Relaxed structures: AlN

In AlN, one N atom in 18 was replaced by C, O or P. All runs used one cell of 36 atoms, in which the atoms and the lattice relaxed.

O substituting for N in AlN (P63mc), 1 in 18, spin-polarized, relaxed in PBE (GPAW):
{"group": "R3m", "cell": {"a": 9.427, "c": 15.173}, "sites": [["Al", "3a", 0, 0, 0.2711], ["Al", "3a", 0, 0, 0.6108], ["Al", "3a", 0, 0, 0.945], ["Al", "9b", 0.1078, 0.5539, 0.1129], ["Al", "9b", 0.1093, 0.5547, 0.7776], ["Al", "9b", 0.111, 0.222, 0.7775], ["Al", "18c", 0.0003, 0.333, 0.9447], ["N", "3a", 0, 0, 0.0724], ["N", "3a", 0, 0, 0.7379], ["N", "9b", 0.1103, 0.5551, 0.9045], ["N", "9b", 0.1105, 0.5553, 0.2388], ["N", "9b", 0.1111, 0.2221, 0.9045], ["N", "18c", 0.0004, 0.3343, 0.0713], ["O", "3a", 0, 0, 0.3992]]}
